CaCuAsS4 (I-4)

This crystal was built from SrCuAsS4 (I-4) by replacing Sr by Ca.

The geometry is from HSE06 (VASP, 500 eV cutoff) under symmetry constraints. Single-point runs followed with mBJ+SOC (VASP). Values from r2SCAN (VASP) follow a separate relaxation.

Computing times, on virtual CPUs of a shared Intel Xeon server
Method | k-points | One run
HSE06 (VASP) | 2×2×2 | 5.6 min on 1 CPU
r2SCAN (VASP) | 5×5×5 | 4.8 min on 2 CPUs
mBJ+SOC (VASP) | 5×5×5 | 36 min on 4 CPUs
HLE17 (VASP) | 5×5×5 | 46 min on 1 CPU
DD-r2SCANH (VASP) | 3×3×3 | 3.8 min on 4 CPUs
G0W0@PBEsol (VASP) | 3×3×3 | 35 min on 16 CPUs
evGW0@r2SCAN (VASP) | 3×3×3 | 21 min on 16 CPUs
One run is the wall time to compute the 7-atom cell from scratch, at fixed geometry with those k-points, plus any analysis of its bands, orbitals and charges, which differs between methods. One run of DD-r2SCANH (VASP) leaves out the run for its permittivity. Semilocal runs correct the energies, forces and stresses of HSE06 (VASP) for a coarse k-mesh, and a single run's time leaves them out.

A machine-learned potential finds that this structure, once disturbed, distorts and gains at least 11 meV per atom. The formation energy's elemental references include the S8 molecule. The HSE06 k-mesh is coarse, which can put its gap about 0.1 eV off.

data_CaCuAsS4
_symmetry_space_group_name_H-M 'I-4'
_symmetry_Int_Tables_number 82
_cell_length_a 6.364
_cell_length_b 6.364
_cell_length_c 8.621
_cell_angle_alpha 90
_cell_angle_beta 90
_cell_angle_gamma 90
loop_
_atom_site_label
_atom_site_fract_x
_atom_site_fract_y
_atom_site_fract_z
S1 0.2594 0.1806 0.3693
Cu1 0 0 0.5
As1 0.5 0 0.25
Ca1 0 0 0

Method | Band gap (eV) | Formation energy (eV/atom) | Volume per atom (Å³) | Harmonic-mean electron mass (m_e)
HSE06 | 2.65 | −0.725 | 24.94 | n/a
r2SCAN | 1.52 | −0.770 | 24.10 | 3.229
mBJ+SOC | 1.88 | n/a | n/a | n/a

In HSE06 the gap is indirect; the valence edge is mainly S p and Cu d; the conduction edge is mainly S p and As s. The self-consistent evGW0@r2SCAN in the program VASP gives a band gap of 2.92 eV. Local-orbital LDA in the program SIESTA disagrees on the harmonic-mean electron mass, giving 0.263 m_e. OptB86b-vdW in the program VASP disagrees on the harmonic-mean electron mass, giving 0.444 m_e.

At 0 K, HSE06 finds it unstable against strain.